Relaxed structures: Y6P3TeSe2

In Y6P3TeSe2, one P atom in 9 (site 2 of 2) was replaced by Cl or As. All runs used one cell of 36 atoms, in which the atoms and the lattice relaxed.

Y6P3TeSe2 (P-1), relaxed in r2SCAN:
{"group": "P-1", "cell": {"a": 4.06, "b": 8.27, "c": 9.21, "alpha": 104.28, "beta": 102.72, "gamma": 90.06}, "sites": [["P", "1a", 0, 0, 0], ["P", "2i", 0.3341, 0.6683, 0.6685], ["Se", "2i", 0.3324, 0.1659, 0.6647], ["Te", "1c", 0, 0.5, 0], ["Y", "2i", 0.1619, 0.0949, 0.3242], ["Y", "2i", 0.1761, 0.5728, 0.3516], ["Y", "2i", 0.495, 0.7737, 0.9906]]}

Y6P3TeSe2 (P-1), relaxed in PBEsol:
{"group": "P-1", "cell": {"a": 4.006, "b": 8.164, "c": 9.088, "alpha": 104.26, "beta": 102.72, "gamma": 90.05}, "sites": [["P", "1a", 0, 0, 0], ["P", "2i", 0.3345, 0.6683, 0.6692], ["Se", "2i", 0.3326, 0.1664, 0.6651], ["Te", "1c", 0, 0.5, 0], ["Y", "2i", 0.1624, 0.094, 0.3248], ["Y", "2i", 0.1759, 0.5738, 0.3514], ["Y", "2i", 0.4956, 0.7733, 0.9917]]}

Y6P3TeSe2 (P-1), relaxed in HISS:
{"group": "P-1", "cell": {"a": 4.044, "b": 8.235, "c": 9.173, "alpha": 104.26, "beta": 102.71, "gamma": 90.08}, "sites": [["P", "1a", 0, 0, 0], ["P", "2i", 0.3341, 0.6683, 0.6684], ["Se", "2i", 0.3324, 0.166, 0.6648], ["Te", "1c", 0, 0.5, 0], ["Y", "2i", 0.1617, 0.095, 0.3239], ["Y", "2i", 0.1761, 0.5725, 0.3515], ["Y", "2i", 0.4948, 0.7737, 0.9904]]}

Y6P3TeSe2 (P-1), relaxed in HSE06:
{"group": "P-1", "cell": {"a": 4.044, "b": 8.241, "c": 9.177, "alpha": 104.31, "beta": 102.7, "gamma": 90.07}, "sites": [["P", "1a", 0, 0, 0], ["P", "2i", 0.3342, 0.6683, 0.6686], ["Se", "2i", 0.3324, 0.1662, 0.6649], ["Te", "1c", 0, 0.5, 0], ["Y", "2i", 0.1618, 0.0948, 0.3241], ["Y", "2i", 0.1761, 0.5727, 0.3516], ["Y", "2i", 0.4949, 0.7737, 0.9906]]}

Cl substituting for P (site 2 of 2) in Y6P3TeSe2 (P-1), 1 in 9, relaxed in r2SCAN:
36
Lattice="-2.0891 4.0688 8.0023 -6.8827 2.0297 -8.0341 -8.971 -6.0974 -0.0369" pbc="T T T"
Se -10.235 -0.001 -6.722
P -13.573 -2.036 -5.398
Y -10.944 -1.877 -4.742
Te -7.968 -2.054 -4.013
Te -7.975 2.029 -4.046
Y -13.911 0 -3.493
Y -5.046 2.032 -3.537
Cl -11.252 -4.065 -2.695
P -11.256 -0.013 -2.7
Y -8.576 0.004 -1.821
Y -8.568 4.067 -1.825
Y -8.38 -4.069 -1.741
Se -14.548 -2.055 -1.402
Se -5.582 0.02 -1.373
Y -11.653 2.028 -0.818
Y -11.682 -1.866 -0.686
Y -2.704 -0.153 -0.678
P -8.992 -2.033 -0.039
P -0.012 0.001 -0.001
P -8.972 2.035 -0.03
Y -15.256 -0.006 0.713
Y -6.281 2.032 0.741
Y -6.288 -2.023 0.753
Se -3.34 2.006 1.242
Se -12.336 0.027 1.342
Y -9.335 -4.06 1.784
Y -9.344 0.005 1.777
Y -9.335 4.06 1.784
P -6.704 0.002 2.628
P -6.684 4.067 2.635
Y -13.027 -2.204 3.231
Y -4.087 0.006 3.411
Te -10.062 -2.006 3.98
Y -7.02 2.031 4.531
P -4.365 2.047 5.332
Se -7.661 0.007 6.673

Cl substituting for P (site 2 of 2) in Y6P3TeSe2 (P-1), 1 in 9, relaxed in PBEsol:
36
Lattice="-2.0615 4.0149 7.8986 -6.7902 2.0016 -7.929 -8.8504 -6.0146 -0.0369" pbc="T T T"
Se -10.096 -0.001 -6.63
P -13.399 -2.006 -5.332
Y -10.795 -1.87 -4.674
Te -7.857 -2.026 -3.964
Te -7.862 2.001 -3.99
Y -4.963 2.005 -3.473
Y -13.728 -0.002 -3.434
Cl -11.084 -4.01 -2.665
P -11.098 -0.01 -2.665
Y -8.451 0.003 -1.803
Y -8.444 4.014 -1.808
Y -8.283 -4.014 -1.733
Se -14.362 -2.026 -1.383
Se -5.515 0.019 -1.354
Y -11.507 2.001 -0.797
Y -11.533 -1.861 -0.683
Y -2.675 -0.134 -0.675
P -8.868 -2.005 -0.036
P -0.01 0 0.003
P -8.852 2.008 -0.03
Y -6.19 -1.992 0.732
Y -15.036 -0.007 0.697
Y -6.186 2.005 0.725
Se -3.296 1.978 1.24
Se -12.164 0.028 1.321
Y -9.228 -4.004 1.764
Y -9.232 0.005 1.756
Y -9.227 4.004 1.766
P -6.619 0.003 2.595
P -6.604 4.011 2.599
Y -12.849 -2.15 3.195
Y -4.023 0.007 3.358
Te -9.922 -1.979 3.924
Y -6.931 2.006 4.485
P -4.301 2.018 5.262
Se -7.564 0.009 6.583

Cl substituting for P (site 2 of 2) in Y6P3TeSe2 (P-1), 1 in 9, relaxed in HSE06:
36
Lattice="-2.0833 4.054 7.9746 -6.858 2.0223 -8.0047 -8.9396 -6.0738 -0.0358" pbc="T T T"
Se -10.198 0 -6.696
P -13.526 -2.027 -5.377
Y -10.907 -1.865 -4.726
Te -7.942 -2.047 -3.997
Te -7.954 2.021 -4.033
Y -13.864 0.003 -3.483
Y -5.036 2.025 -3.529
Cl -11.216 -4.049 -2.684
P -11.216 -0.012 -2.689
Y -8.544 0.007 -1.81
Y -8.534 4.051 -1.815
Y -8.342 -4.054 -1.731
Se -14.496 -2.048 -1.397
Se -5.561 0.021 -1.37
Y -11.609 2.022 -0.813
Y -11.641 -1.853 -0.677
Y -2.693 -0.156 -0.672
P -8.963 -2.025 -0.038
P -0.012 0.001 -0.001
P -8.943 2.028 -0.029
Y -15.205 -0.006 0.714
Y -6.263 2.023 0.739
Y -6.268 -2.013 0.753
Se -3.329 1.996 1.236
Se -12.291 0.03 1.344
Y -9.301 -4.044 1.78
Y -9.309 0.007 1.773
Y -9.302 4.045 1.78
P -6.682 0.003 2.619
P -6.661 4.052 2.627
Y -12.982 -2.199 3.217
Y -4.077 0.006 3.399
Te -10.03 -1.996 3.967
Y -6.998 2.022 4.512
P -4.349 2.041 5.313
Se -7.63 0.008 6.653

As substituting for P (site 2 of 2) in Y6P3TeSe2 (P-1), 1 in 9, relaxed in r2SCAN:
36
Lattice="-2.1039 4.0708 8.0081 -6.8908 2.0306 -8.0293 -8.9934 -6.0995 -0.0266" pbc="T T T"
P -6.89 2.028 -8.025
Se -10.255 -0.001 -6.711
P -13.602 -2.034 -5.393
Y -10.952 -1.99 -4.653
Te -7.947 -2.033 -4.021
Te -7.962 2.031 -4.032
Y -13.93 0.004 -3.465
Y -4.975 2.032 -3.457
As -11.267 -4.067 -2.692
P -11.28 0.003 -2.687
Y -8.544 -4.066 -1.81
Y -8.6 0.006 -1.828
Y -8.6 4.064 -1.829
Se -14.622 -2.032 -1.372
Se -5.628 -0.002 -1.35
Y -11.713 -1.991 -0.762
Y -11.703 2.033 -0.792
Y -2.717 -0.041 -0.741
P -8.996 -2.029 -0.02
P -8.994 2.034 -0.021
Y -6.284 -2.024 0.746
Y -15.275 0 0.719
Y -6.284 2.029 0.741
Se -12.361 0.01 1.306
Se -3.363 2.025 1.309
Y -9.379 -4.065 1.791
Y -9.381 0.006 1.793
Y -9.38 4.061 1.791
P -6.713 0.003 2.638
P -6.71 4.066 2.639
Y -13.054 -2.075 3.35
Y -4.073 0.003 3.411
Te -10.05 -2.029 3.982
Y -7.039 2.029 4.564
P -4.388 2.033 5.342
Se -7.718 0.005 6.668

As substituting for P (site 2 of 2) in Y6P3TeSe2 (P-1), 1 in 9, relaxed in PBEsol:
36
Lattice="-2.0735 4.0166 7.9061 -6.8016 2.0043 -7.93 -8.8746 -6.0204 -0.0282" pbc="T T T"
P -6.801 2.002 -7.925
Se -10.118 -0.001 -6.626
P -13.431 -2.007 -5.329
Y -10.805 -1.964 -4.604
Te -7.844 -2.008 -3.972
Te -7.859 2.004 -3.984
Y -13.751 0.003 -3.416
Y -4.914 2.005 -3.407
As -11.111 -4.014 -2.662
P -11.124 0.004 -2.656
Y -8.419 -4.013 -1.792
Y -8.476 0.005 -1.812
Y -8.475 4.011 -1.813
Se -14.431 -2.007 -1.362
Se -5.556 -0.002 -1.338
Y -11.555 2.007 -0.777
Y -11.566 -1.966 -0.748
Y -2.689 -0.04 -0.727
P -8.876 -2.003 -0.022
P -8.875 2.007 -0.023
Y -6.192 -1.999 0.727
Y -15.064 -0.001 0.7
Y -6.192 2.002 0.722
Se -12.194 0.011 1.292
Se -3.315 1.996 1.293
Y -9.268 -4.012 1.769
Y -9.269 0.005 1.772
Y -9.267 4.007 1.77
P -6.631 0.002 2.603
P -6.628 4.011 2.603
Y -12.876 -2.05 3.295
Y -4.014 0.002 3.358
Te -9.917 -2.003 3.929
Y -6.949 2.003 4.513
P -4.321 2.005 5.272
Se -7.613 0.004 6.58

As substituting for P (site 2 of 2) in Y6P3TeSe2 (P-1), 1 in 9, relaxed in HISS:
36
Lattice="-2.0946 4.0564 7.9752 -6.8652 2.0228 -7.9972 -8.957 -6.0752 -0.0288" pbc="T T T"
P -6.865 2.021 -7.993
Se -10.216 -0.001 -6.685
P -13.547 -2.025 -5.373
Y -10.908 -1.98 -4.635
Te -7.916 -2.025 -4.006
Te -7.932 2.024 -4.017
Y -13.876 0.006 -3.457
Y -4.957 2.023 -3.445
As -11.223 -4.05 -2.684
P -11.236 0.004 -2.678
Y -8.51 -4.049 -1.804
Y -8.568 0.008 -1.821
Y -8.569 4.049 -1.822
Se -14.564 -2.023 -1.369
Se -5.606 -0.002 -1.346
Y -11.665 -1.981 -0.761
Y -11.654 2.027 -0.791
Y -2.705 -0.042 -0.738
P -8.96 -2.021 -0.022
P -8.96 2.028 -0.022
Y -6.261 -2.014 0.743
Y -15.217 0.002 0.714
Y -6.263 2.022 0.738
Se -12.312 0.012 1.299
Se -3.349 2.018 1.303
Y -9.339 -4.048 1.782
Y -9.341 0.008 1.785
Y -9.341 4.046 1.783
P -6.685 0.004 2.626
P -6.683 4.051 2.627
Y -13.001 -2.066 3.335
Y -4.057 0.004 3.399
Te -10.01 -2.02 3.964
Y -7.011 2.022 4.541
P -4.37 2.027 5.319
Se -7.686 0.007 6.639

As substituting for P (site 2 of 2) in Y6P3TeSe2 (P-1), 1 in 9, relaxed in HSE06:
36
Lattice="-2.0986 4.0563 7.9797 -6.8655 2.0229 -7.9984 -8.9615 -6.0754 -0.0254" pbc="T T T"
P -6.865 2.021 -7.994
Se -10.217 -0.001 -6.683
P -13.554 -2.025 -5.371
Y -10.912 -1.979 -4.634
Te -7.919 -2.025 -4.004
Te -7.935 2.023 -4.016
Y -13.882 0.006 -3.452
Y -4.959 2.023 -3.444
As -11.225 -4.05 -2.681
P -11.239 0.004 -2.675
Y -8.511 -4.049 -1.801
Y -8.569 0.008 -1.819
Y -8.57 4.049 -1.82
Se -14.571 -2.023 -1.366
Se -5.609 -0.002 -1.346
Y -11.671 -1.981 -0.755
Y -11.661 2.027 -0.786
Y -2.708 -0.043 -0.736
P -8.965 -2.02 -0.018
P -8.964 2.028 -0.019
Y -6.263 -2.014 0.745
Y -15.223 0.002 0.719
Y -6.264 2.022 0.739
Se -12.317 0.012 1.306
Se -3.35 2.017 1.305
Y -9.347 -4.048 1.787
Y -9.349 0.008 1.79
Y -9.348 4.046 1.788
P -6.691 0.003 2.63
P -6.689 4.051 2.63
Y -13.009 -2.067 3.339
Y -4.06 0.004 3.4
Te -10.017 -2.02 3.969
Y -7.017 2.021 4.547
P -4.373 2.027 5.323
Se -7.692 0.007 6.645
